Al2GeO5 (Pnma)

This crystal was derived from Al2SiO5 (Pnma) by replacing Si by Ge.

We optimised the atoms and lattice with plane-wave PBEsol in Quantum ESPRESSO, keeping the symmetry. We then ran the hybrid HSE06 (VASP) on the result. For comparison we relaxed it with the machine-learned potential MACE-MPA-0+D3(BJ).

Computing times, on virtual CPUs of a shared server
Method | k-points | One run
PBEsol (Quantum ESPRESSO) | 4×3×3 | 3.1 min on 16 CPUs
HSE06 (VASP) | 2×2×2 | not given
MACE-MPA-0+D3(BJ) | n/a | 1 s on 1 CPU
One run is the wall time to compute the 32-atom cell from scratch, at fixed geometry with those k-points, plus any analysis of its bands, orbitals and charges, which differs between methods.

data_Al2GeO5
_symmetry_space_group_name_H-M 'Pnma'
_symmetry_Int_Tables_number 62
_cell_length_a 7.807
_cell_length_b 5.907
_cell_length_c 7.641
_cell_angle_alpha 90
_cell_angle_beta 90
_cell_angle_gamma 90
loop_
_atom_site_label
_atom_site_fract_x
_atom_site_fract_y
_atom_site_fract_z
O1 0.213 0.0008 0.1293
O2 0.0028 0.25 0.4937
O3 0.0825 0.25 0.8601
O4 0.4217 0.25 0.3693
Al1 0 0 0
Al2 0.3396 0.25 0.1562
Ge1 0.1627 0.25 0.6444

Ge has 4 O at 1.70 to 1.78 Å.

Property | Method and value
Band gap (eV) | PBEsol gives 3.77, HSE06 gives 5.75
Formation energy (eV/atom) | PBEsol gives −2.558, MACE-MPA-0+D3(BJ) gives −2.717
Volume per atom (Å³) | PBEsol gives 11.01, MACE-MPA-0+D3(BJ) gives 11.16
Bulk modulus (GPa) | MACE-MPA-0+D3(BJ) gives 149
Harmonic-mean electron mass (m_e) | PBEsol gives 0.400

In PBEsol the gap is nearly direct; the valence edge is mainly O p.

At 0 K, MACE-MPA-0+D3(BJ) finds no imaginary vibration in a supercell of 64 atoms.